Computed properties of ErAgSi (P63/mmc)

This crystal was built from ErCuSi (P63/mmc) by replacing Cu by Ag.

PBEsol: plane-wave DFT (VASP), gave the structure
SevenNet-0: machine-learned potential, relaxed for itself

Computing times, on virtual CPUs of a shared Intel Xeon server
Method | k-points | One run
PBEsol (VASP) | 11×11×6 | 2.7 min on 16 CPUs
SevenNet-0 | n/a | under 1 s on 1 CPU
One run is the wall time to compute the 6-atom cell from scratch, at fixed geometry with those k-points, plus any analysis of its bands, orbitals and charges, which differs between methods.

A machine-learned potential finds that this structure, once disturbed, distorts and gains at least 61 meV per atom. PBEsol: Without U the 4f levels lie too near the Fermi level. The density of states is a broadened average over interpolated bands, and can be 20% or more from the value at the Fermi level itself. The spins were started parallel, and another order may lie lower.

The crystal is hexagonal (P63/mmc). Its primitive cell in extended XYZ format, in Å:
6
Lattice="4.3467 0 0 -2.1733 3.7643 0 0 0 7.3112" pbc="T T T"
Si 2.173 1.255 1.828
Si 0 2.51 5.483
Ag 0 2.51 1.828
Ag 2.173 1.255 5.483
Er 0 0 3.656
Er 0 0 0

Property | Method and value
Formation energy (eV/atom) | PBEsol gives −0.577, SevenNet-0 gives −0.546
Spin moment per atom (μB) | PBEsol gives 0.89
Volume per atom (Å³) | PBEsol gives 19.94, SevenNet-0 gives 20.01
Bulk modulus (GPa) | SevenNet-0 gives 89
Density of states at E_F (states/eV per atom) | PBEsol gives 2.36

It has no band gap in PBEsol, and the states at the Fermi level are mainly Er f.

At 0 K, SevenNet-0 finds it unstable, with imaginary vibration at the zone centre (down to 65i cm⁻¹).